Relaxed structures from a DFT study of Sb on As's site in As2Te3 (C2/m)

They can include metastable forms and reference structures, such as a clean host or a free molecule. Learned potentials proposed many of the starting structures, and made any amorphous part.

A periodic cell (As19SbTe30), relaxed in r2SCAN+rVV10:
50
Lattice="-0.8559 0 9.9521 7.3066 -10.0542 0.0239 7.3066 10.0542 0.0239" pbc="T T T"
Te 5.384 -6.009 0.352
Te 5.388 -2.005 0.376
Te 12.717 0.005 0.386
Te 5.386 2.011 0.374
Te 5.385 6.015 0.351
As 10.178 -4.015 1.422
As 2.871 -2.002 1.419
As 10.197 0.003 1.428
As 2.869 2.006 1.415
As 10.175 4.019 1.418
Te 7.43 -7.961 2.709
Te 7.465 -3.976 2.717
Te 7.483 0.001 2.741
Te 7.461 3.98 2.708
Te 7.427 7.973 2.701
Te 3.619 -4.027 3.387
Te 10.975 -2.012 3.406
Te 3.725 0.001 3.351
Te 10.97 2.017 3.405
Te 3.627 4.031 3.386
As 8.447 -5.986 4.206
As 8.492 -2.001 4.228
As 8.487 2.006 4.223
As 8.436 5.991 4.199
Sb 1.116 0.001 4.391
As 5.3 -6.026 5.774
As 5.297 -2 5.754
As 12.602 0.003 5.825
As 5.297 2.007 5.755
As 5.294 6.033 5.772
Te 10.124 -4.024 6.611
Te 2.824 -2.01 6.588
Te 10.108 0.004 6.626
Te 2.825 2.014 6.587
Te 10.128 4.033 6.609
Te 6.295 4.015 7.25
Te 6.3 -8.033 7.275
Te 6.295 -4.008 7.251
Te 6.3 0.002 7.251
Te 6.299 8.036 7.273
As 3.587 -4.028 8.584
As 10.887 -2.013 8.586
As 3.578 0.001 8.563
As 10.887 2.02 8.583
As 3.586 4.033 8.584
Te 8.371 -6.029 9.622
Te 8.378 -2.002 9.629
Te 1.061 0.002 9.6
Te 8.378 2.004 9.627
Te 8.371 6.033 9.62

A periodic cell (As19SbTe30, charge +2), relaxed in r2SCAN+rVV10:
50
Lattice="-0.8559 0 9.9521 7.3066 -10.0542 0.0239 7.3066 10.0542 0.0239" pbc="T T T"
Te 5.379 -6.024 0.367
Te 5.399 -1.982 0.37
Te 12.704 0.015 0.376
Te 5.392 2.024 0.364
Te 5.38 6.054 0.36
As 10.124 -4.024 1.408
As 2.853 -2.044 1.422
As 10.182 -0.009 1.442
As 2.849 2.025 1.413
As 10.125 4.005 1.411
Te 7.456 -8.002 2.748
Te 7.439 -3.986 2.701
Te 7.439 3.972 2.698
Te 7.46 7.983 2.748
Te 7.491 -0.009 2.763
Te 3.77 -0.012 3.326
Te 3.604 -4.058 3.373
Te 10.956 -2.047 3.381
Te 10.956 2.018 3.382
Te 3.602 4.025 3.369
As 8.404 -5.988 4.211
As 8.475 -2.019 4.237
As 8.473 2.014 4.234
As 8.404 5.977 4.213
Sb 1.197 0.001 4.465
As 5.369 -6.02 5.789
As 5.309 -2.005 5.759
As 12.611 0.003 5.816
As 5.303 2.006 5.753
As 5.361 6.031 5.782
Te 10.165 -4.023 6.581
Te 2.835 -2.024 6.595
Te 10.114 0.015 6.618
Te 2.825 2.056 6.587
Te 10.174 4.061 6.59
Te 6.304 -8.046 7.3
Te 6.327 -3.998 7.285
Te 6.283 0.009 7.253
Te 6.317 4.014 7.276
Te 6.303 8.058 7.298
As 3.645 -4.039 8.624
As 10.875 -2.006 8.578
As 3.541 0.008 8.56
As 10.877 2.027 8.579
As 3.637 4.058 8.613
Te 8.367 -6.059 9.613
Te 8.352 -2.002 9.62
Te 1.03 -0.019 9.606
Te 8.351 1.975 9.621
Te 8.373 6.026 9.614

A periodic cell (As19SbTe30, charge -2), relaxed in r2SCAN+rVV10:
50
Lattice="-0.8559 0 9.9521 7.3066 -10.0542 0.0239 7.3066 10.0542 0.0239" pbc="T T T"
Te 12.698 0.004 0.299
Te 5.409 -6.026 0.352
Te 5.325 -1.974 0.362
Te 5.322 1.98 0.362
Te 5.408 6.027 0.354
As 10.182 -3.944 1.399
As 10.211 0.004 1.437
As 10.181 3.949 1.399
As 2.81 -1.945 1.519
As 2.807 1.947 1.517
Te 7.511 -7.942 2.881
Te 7.58 -3.909 2.866
Te 7.582 3.913 2.865
Te 7.515 7.946 2.88
Te 7.667 0.001 2.968
Te 3.983 0.002 3.166
Te 11.203 -1.991 3.331
Te 11.199 1.995 3.337
Te 3.757 -4.018 3.402
Te 3.755 4.018 3.406
As 8.589 -5.958 4.299
As 8.591 5.962 4.298
As 8.779 -2.022 4.371
As 8.775 2.025 4.372
Sb 1.212 0.003 4.665
As 13.102 0.001 5.632
As 5.125 -6.027 5.673
As 4.96 -1.97 5.675
As 4.952 1.973 5.671
As 5.131 6.027 5.675
Te 9.979 -4.008 6.606
Te 2.509 -2.04 6.65
Te 9.973 4.013 6.606
Te 9.917 0 6.674
Te 2.501 2.042 6.655
Te 6.185 -3.984 7.056
Te 6.184 3.982 7.055
Te 6.205 -8 7.22
Te 6.015 0.006 7.158
Te 6.216 8.003 7.219
As 10.782 -1.872 8.407
As 10.774 1.875 8.404
As 3.424 0.001 8.56
As 3.625 -4.059 8.742
As 3.621 4.061 8.742
Te 8.361 -5.953 9.669
Te 8.313 -1.989 9.703
Te 0.927 0 9.737
Te 8.304 1.991 9.705
Te 8.362 5.955 9.669

A periodic cell (As19SbTe30, charge -1, atomic moments summing to 0.5 μB), relaxed in r2SCAN+rVV10:
50
Lattice="-0.8559 0 9.9521 7.3066 -10.0542 0.0239 7.3066 10.0542 0.0239" pbc="T T T"
Te 5.359 -6.04 0.383
Te 5.342 -1.99 0.38
Te 12.731 0.003 0.403
Te 5.342 1.997 0.381
Te 5.356 6.044 0.383
As 10.105 -3.985 1.425
As 2.792 -2.023 1.439
As 10.196 0.001 1.421
As 2.792 2.026 1.438
As 10.106 3.987 1.425
Te 7.432 -3.959 2.722
Te 7.476 0.001 2.719
Te 7.433 3.961 2.723
Te 7.433 -8.01 2.816
Te 7.433 8.01 2.818
Te 3.767 0.002 3.323
Te 3.59 -4.042 3.379
Te 10.949 -2.01 3.389
Te 10.95 2.012 3.389
Te 3.587 4.047 3.379
As 8.405 -5.98 4.208
As 8.464 -1.984 4.211
As 8.465 1.988 4.212
As 8.409 5.983 4.21
Sb 1.235 0.001 4.549
As 5.345 -6.013 5.822
As 5.283 -2.003 5.79
As 5.286 2.007 5.791
As 5.348 6.016 5.825
As 12.672 0.001 5.863
Te 10.164 -4 6.605
Te 2.778 -2.049 6.573
Te 10.158 0.002 6.576
Te 2.78 2.054 6.571
Te 10.161 4.003 6.605
Te 6.324 -8.013 7.297
Te 6.309 -3.984 7.268
Te 6.252 0.003 7.258
Te 6.31 3.987 7.271
Te 6.328 8.02 7.299
As 10.897 -2.011 8.582
As 3.494 0.002 8.561
As 10.897 2.012 8.583
As 3.597 -4.056 8.66
As 3.596 4.057 8.66
Te 8.338 -6.008 9.627
Te 8.354 -1.981 9.603
Te 0.984 0.002 9.625
Te 8.354 1.982 9.603
Te 8.339 6.011 9.628

A periodic cell (As19SbTe30), relaxed in r2SCAN+rVV10:
50
Lattice="-0.8559 0 9.9521 7.3066 -10.0542 0.0239 7.3066 10.0542 0.0239" pbc="T T T"
Te 5.378 -6.065 0.365
Te 12.694 0.001 0.405
Te 5.383 6.07 0.363
Te 5.431 -2.099 0.463
Te 5.428 2.096 0.461
As 10.159 -4.009 1.422
As 2.87 -2.041 1.448
As 10.168 0.002 1.425
As 2.864 2.039 1.443
As 10.149 4.004 1.421
Te 7.492 -8.038 2.747
Te 7.456 -0.004 2.731
Te 7.487 8.039 2.743
Te 7.474 -4.03 2.751
Te 7.466 4.031 2.75
Te 3.628 -4.058 3.399
Te 10.955 -2.007 3.395
Te 3.66 -0.001 3.397
Te 10.951 2.009 3.393
Te 3.636 4.053 3.397
As 8.47 -6.025 4.245
As 8.479 -2 4.219
As 1.185 -0.003 4.211
As 8.473 1.995 4.215
As 8.461 6.025 4.244
As 5.284 -2.071 5.723
As 5.288 2.073 5.723
As 5.291 -6.056 5.772
As 12.599 0.001 5.798
As 5.284 6.054 5.77
Te 2.799 -2.087 6.531
Te 2.805 2.085 6.535
Te 10.113 -4.015 6.625
Te 10.102 0 6.57
Te 10.118 4.013 6.624
Te 6.373 -0.002 7.107
Te 6.294 -4.049 7.241
Te 6.296 4.048 7.239
Te 6.305 -8.054 7.258
Te 6.305 8.053 7.252
Sb 3.638 -0.003 8.54
As 3.592 -4.068 8.583
As 10.886 -1.998 8.589
As 10.883 2 8.59
As 3.595 4.065 8.585
Te 8.362 -6.037 9.628
Te 8.358 -2.002 9.624
Te 8.353 1.998 9.617
Te 8.364 6.034 9.632
Te 0.971 -0.002 9.686

A periodic cell (As39SbTe60), relaxed in r2SCAN+rVV10:
100
Lattice="-14.6132 0 -0.0479 -6.4507 10.0542 -9.9761 -6.4507 -10.0542 -9.9761" pbc="T T T"
Te -14.781 0.002 -19.612
As -17.32 0.004 -18.536
Te -12.689 -2.121 -17.142
Te -19.928 0.003 -17.098
Te -12.688 2.126 -17.138
Te -16.404 -2.014 -16.6
Te -23.692 -0.002 -16.641
Te -16.405 2.016 -16.6
As -11.603 -4.067 -15.605
As -18.851 -2.005 -15.581
As -18.852 2.015 -15.581
As -11.599 4.073 -15.602
Sb -11.64 0 -15.372
As -15.088 -4.033 -14.373
As -22.4 -2.021 -14.402
As -15.096 -0.004 -14.357
As -22.403 2.014 -14.404
As -15.087 4.025 -14.371
Te -17.535 -4.025 -13.359
Te -17.547 0 -13.357
Te -17.535 4.025 -13.361
Te -10.218 -6.043 -13.318
Te -10.23 -2.051 -13.325
Te -10.232 2.051 -13.325
Te -10.218 6.044 -13.316
Te -14.004 -6.044 -12.862
Te -21.308 -4.023 -12.877
Te -14.012 -2.018 -12.851
Te -21.327 -0.003 -12.899
Te -21.308 4.018 -12.882
Te -14.004 6.036 -12.857
Te -14.011 2.014 -12.849
As -9.313 -8.054 -11.38
As -16.624 -6.045 -11.41
As -9.299 -4.063 -11.354
As -16.631 -2.017 -11.414
As -9.331 -0.004 -11.397
As -16.633 2.013 -11.414
As -9.295 4.06 -11.351
As -16.625 6.041 -11.411
As -9.314 8.049 -11.382
Te -11.847 -8.051 -10.301
Te -19.154 -6.025 -10.342
Te -11.851 -4.032 -10.305
Te -19.161 -2.004 -10.339
Te -11.861 -0.002 -10.313
Te -19.162 2.001 -10.339
Te -11.848 4.027 -10.304
Te -19.156 6.021 -10.343
Te -11.847 8.047 -10.301
Te -15.665 -8.038 -9.665
Te -15.655 -4.017 -9.68
Te -8.353 -1.997 -9.656
Te -15.656 0.003 -9.681
Te -8.352 2.002 -9.656
Te -15.654 4.023 -9.68
Te -15.666 8.042 -9.665
Te -8.341 -6.022 -9.64
Te -8.341 6.026 -9.641
As -18.211 -8.034 -8.579
As -10.888 -6.031 -8.561
As -18.186 -4.011 -8.609
As -10.888 -2.008 -8.575
As -18.181 0.005 -8.6
As -10.886 2.013 -8.574
As -18.185 4.02 -8.609
As -10.889 6.037 -8.561
As -18.214 8.04 -8.58
Te -13.489 -6.03 -7.121
Te -6.198 -3.968 -7.122
Te -13.5 -2.005 -7.125
Te -6.195 0.005 -7.104
Te -13.5 2.019 -7.125
Te -6.199 3.972 -7.123
Te -13.488 6.037 -7.12
Te -17.295 -6.016 -6.656
Te -17.273 -2.003 -6.653
Te -17.27 2.006 -6.653
Te -17.298 6.017 -6.659
Te -9.97 -4.015 -6.629
Te -9.975 0 -6.629
Te -9.969 4.016 -6.628
As -12.414 -4.012 -5.607
As -5.11 -1.992 -5.596
As -12.421 0.007 -5.615
As -5.108 2.001 -5.596
As -12.411 4.022 -5.604
As -15.939 -4.017 -4.408
As -8.642 -2.008 -4.386
As -15.931 -0.001 -4.408
As -8.645 2 -4.389
As -15.938 4.013 -4.407
Te -11.091 -2.01 -3.375
Te -11.092 2.009 -3.374
Te -3.761 0 -3.335
Te -14.853 -2.013 -2.894
Te -7.561 -0.002 -2.872
Te -14.853 2.011 -2.893
As -10.184 -0.004 -1.41
Te -12.722 -0.002 -0.34

A periodic cell (As19SbTe30), relaxed in HSE06:
50
Lattice="-0.8559 0 9.9521 7.3066 -10.0542 0.0239 7.3066 10.0542 0.0239" pbc="T T T"
Te 5.36 -6.029 0.342
Te 5.361 6.037 0.341
Te 5.366 -2.007 0.352
Te 12.702 0.004 0.37
Te 5.366 2.013 0.351
As 10.181 -4.014 1.42
As 2.878 -2.009 1.421
As 10.219 0.004 1.425
As 2.876 2.013 1.418
As 10.179 4.019 1.417
Te 7.459 -7.952 2.724
Te 7.487 -3.974 2.711
Te 7.512 0.002 2.715
Te 7.482 3.978 2.703
Te 7.456 7.959 2.719
Te 3.714 0.001 3.344
Te 3.617 -4.029 3.377
Te 10.974 -2.01 3.386
Te 10.969 2.017 3.386
Te 3.624 4.032 3.376
As 8.457 -5.981 4.191
As 8.506 -1.995 4.194
As 8.501 2 4.191
As 8.448 5.985 4.185
Sb 1.142 0.001 4.391
As 5.292 -6.025 5.794
As 5.282 -2.009 5.786
As 12.598 0.004 5.83
As 5.282 2.016 5.784
As 5.287 6.031 5.792
Te 10.131 -4.017 6.616
Te 2.816 -2.019 6.591
Te 10.126 0.004 6.615
Te 2.815 2.025 6.591
Te 10.135 4.023 6.616
Te 6.285 -8.036 7.272
Te 6.28 -4.014 7.264
Te 6.268 0.003 7.252
Te 6.278 4.02 7.262
Te 6.282 8.041 7.27
As 3.579 -4.044 8.599
As 10.87 -2.004 8.58
As 3.55 0.002 8.564
As 10.872 2.01 8.579
As 3.579 4.049 8.6
Te 8.393 -6.02 9.64
Te 8.391 -1.996 9.645
Te 1.073 0.002 9.626
Te 8.391 2 9.642
Te 8.392 6.024 9.638

A periodic cell (As19SbTe30, charge -2), relaxed in HSE06:
50
Lattice="-0.8559 0 9.9521 7.3066 -10.0542 0.0239 7.3066 10.0542 0.0239" pbc="T T T"
Te 5.409 -5.998 0.337
Te 5.287 -1.979 0.328
Te 12.698 0.004 0.273
Te 5.284 1.983 0.328
Te 5.409 6.003 0.338
As 10.228 -3.945 1.396
As 10.244 0.004 1.431
As 10.226 3.95 1.396
As 2.833 -1.932 1.547
As 2.83 1.934 1.546
Te 7.526 -7.935 2.907
Te 7.617 -3.919 2.852
Te 7.696 0.001 2.926
Te 7.617 3.924 2.851
Te 7.531 7.939 2.904
Te 3.998 0.002 3.152
Te 11.202 -1.999 3.318
Te 11.198 2.001 3.323
Te 3.744 -4.014 3.412
Te 3.743 4.016 3.415
As 8.603 -5.948 4.303
As 8.792 -2.012 4.318
As 8.788 2.016 4.318
As 8.605 5.952 4.303
Sb 1.196 0.003 4.679
As 13.17 0.001 5.584
As 5.118 -6.029 5.696
As 4.9 -1.974 5.688
As 4.893 1.978 5.685
As 5.122 6.03 5.697
Te 9.988 -3.983 6.604
Te 9.984 3.988 6.606
Te 2.486 -2.051 6.67
Te 9.923 0 6.693
Te 2.479 2.055 6.676
Te 6.136 -3.975 7.062
Te 5.963 0.005 7.141
Te 6.135 3.974 7.062
Te 6.198 -8.022 7.202
Te 6.207 8.023 7.201
As 10.776 -1.852 8.407
As 10.77 1.856 8.404
As 3.396 0.001 8.572
As 3.577 -4.066 8.75
As 3.574 4.07 8.75
Te 8.366 -5.945 9.703
Te 8.367 -1.995 9.719
Te 8.361 1.996 9.72
Te 8.367 5.946 9.703
Te 0.943 0.001 9.772

A periodic cell (As19SbTe30), relaxed in DD-RSH-CAM:
50
Lattice="-0.8559 0 9.9521 7.3066 -10.0542 0.0239 7.3066 10.0542 0.0239" pbc="T T T"
Te 5.37 -6.029 0.351
Te 5.381 -2.005 0.364
Te 12.712 0.004 0.385
Te 5.382 2.012 0.366
Te 5.37 6.035 0.35
As 10.171 -4.017 1.429
As 2.866 -2.013 1.423
As 10.203 0.002 1.429
As 2.865 2.015 1.419
As 10.168 4.025 1.425
Te 7.45 -7.96 2.713
Te 7.479 -3.973 2.707
Te 7.505 0.003 2.717
Te 7.474 3.975 2.698
Te 7.447 7.968 2.707
Te 3.627 -4.024 3.39
Te 10.985 -2.011 3.395
Te 3.721 0.002 3.353
Te 10.979 2.018 3.394
Te 3.634 4.027 3.387
As 8.452 -5.983 4.196
As 8.505 -1.996 4.211
As 8.499 2.002 4.209
As 8.442 5.987 4.188
Sb 1.128 0.001 4.403
As 5.292 -6.024 5.782
As 5.286 -2.007 5.773
As 12.599 0.004 5.818
As 5.286 2.014 5.773
As 5.287 6.031 5.778
Te 10.117 -4.02 6.61
Te 2.807 -2.019 6.583
Te 10.115 0.004 6.611
Te 2.805 2.023 6.581
Te 10.121 4.027 6.608
Te 6.289 -8.037 7.28
Te 6.288 -4.013 7.266
Te 6.28 0.002 7.255
Te 6.286 4.022 7.264
Te 6.285 8.04 7.278
As 3.592 -4.038 8.588
As 10.884 -2.004 8.578
As 3.571 0.004 8.556
As 10.886 2.011 8.576
As 3.592 4.04 8.588
Te 8.385 -6.019 9.629
Te 8.383 -2.002 9.638
Te 1.068 0.001 9.616
Te 8.383 2.005 9.638
Te 8.381 6.024 9.623

A periodic cell (As19SbTe30, charge -2), relaxed in DD-RSH-CAM:
50
Lattice="-0.8559 0 9.9521 7.3066 -10.0542 0.0239 7.3066 10.0542 0.0239" pbc="T T T"
Te 5.424 -6.007 0.331
Te 5.286 -1.982 0.336
Te 12.718 0.004 0.271
Te 5.282 1.988 0.338
Te 5.423 6.009 0.332
As 10.228 -3.94 1.412
As 10.235 0.003 1.431
As 10.227 3.945 1.412
As 2.816 -1.938 1.542
As 2.813 1.94 1.54
Te 7.527 -7.92 2.915
Te 7.633 -3.916 2.86
Te 7.725 0 2.917
Te 7.634 3.921 2.858
Te 7.533 7.926 2.915
Te 4.048 0.002 3.161
Te 11.231 -1.997 3.328
Te 11.227 2 3.332
Te 3.778 -4.021 3.406
Te 3.776 4.022 3.409
As 8.625 -5.941 4.333
As 8.628 5.945 4.333
As 8.81 -2.011 4.351
As 8.805 2.016 4.351
Sb 1.216 0.004 4.67
As 4.85 -1.971 5.649
As 13.167 0 5.61
As 4.843 1.974 5.646
As 5.092 -6.016 5.669
As 5.096 6.016 5.671
Te 9.95 -3.99 6.612
Te 9.946 3.996 6.614
Te 2.429 -2.057 6.679
Te 9.916 -0.001 6.694
Te 2.423 2.059 6.684
Te 6.12 -3.967 7.044
Te 6.119 3.966 7.042
Te 5.944 0.005 7.111
Te 6.208 -7.987 7.199
Te 6.218 7.989 7.199
As 10.803 -1.865 8.416
As 10.797 1.868 8.414
As 3.404 0.001 8.586
As 3.582 -4.07 8.722
As 3.578 4.073 8.721
Te 8.356 -5.95 9.706
Te 8.364 -1.985 9.707
Te 8.359 1.986 9.708
Te 8.357 5.953 9.708
Te 0.927 0 9.776
